Relaxed structures: Ga4SeS3

In Ga4SeS3, one Se atom in 4 was replaced by Cl or I. All runs used one cell of 32 atoms, in which the atoms and the lattice relaxed.

Cl substituting for Se in Ga4SeS3 (P3m1), 1 in 4, relaxed in PBE+D3(BJ) (GPAW):
{"group": "P3m1", "cell": {"a": 7.288, "c": 15.584}, "sites": [["Cl", "1a", 0, 0, 0.3877], ["Ga", "1a", 0, 0, 0.6742], ["Ga", "1a", 0, 0, 0.8321], ["Ga", "1b", "1/3", "2/3", 0.1661], ["Ga", "1b", "1/3", "2/3", 0.3241], ["Ga", "3d", 0.3371, 0.1686, 0.1655], ["Ga", "3d", 0.3722, 0.1861, 0.3209], ["Ga", "3d", 0.5005, 0.0009, 0.8319], ["Ga", "3d", 0.5006, 0.0012, 0.6743], ["S", "1a", 0, 0, 0.0985], ["S", "1b", "1/3", "2/3", 0.6055], ["S", "1b", "1/3", "2/3", 0.9005], ["S", "3d", 0.0011, 0.5005, 0.0964], ["S", "3d", 0.3331, 0.1666, 0.6042], ["S", "3d", 0.3334, 0.1667, 0.9015], ["Se", "3d", 0.0056, 0.5028, 0.4091]]}

I substituting for Se in Ga4SeS3 (P3m1), 1 in 4, spin-polarized, relaxed in PBE+D3(BJ) (GPAW):
{"group": "P3m1", "cell": {"a": 7.325, "c": 15.684}, "sites": [["Ga", "1a", 0, 0, 0.6761], ["Ga", "1a", 0, 0, 0.8328], ["Ga", "1b", "1/3", "2/3", 0.1653], ["Ga", "1b", "1/3", "2/3", 0.3223], ["Ga", "3d", 0.0002, 0.5001, 0.8326], ["Ga", "3d", 0.0004, 0.5002, 0.676], ["Ga", "3d", 0.3338, 0.1669, 0.1628], ["Ga", "3d", 0.3844, 0.1922, 0.3164], ["I", "1a", 0, 0, 0.4068], ["S", "1a", 0, 0, 0.0945], ["S", "1b", "1/3", "2/3", 0.6068], ["S", "1b", "1/3", "2/3", 0.9009], ["S", "3d", 0.0016, 0.5008, 0.0958], ["S", "3d", 0.3334, 0.1667, 0.9008], ["S", "3d", 0.3336, 0.1668, 0.6075], ["Se", "3d", 0.0062, 0.5031, 0.4063]]}
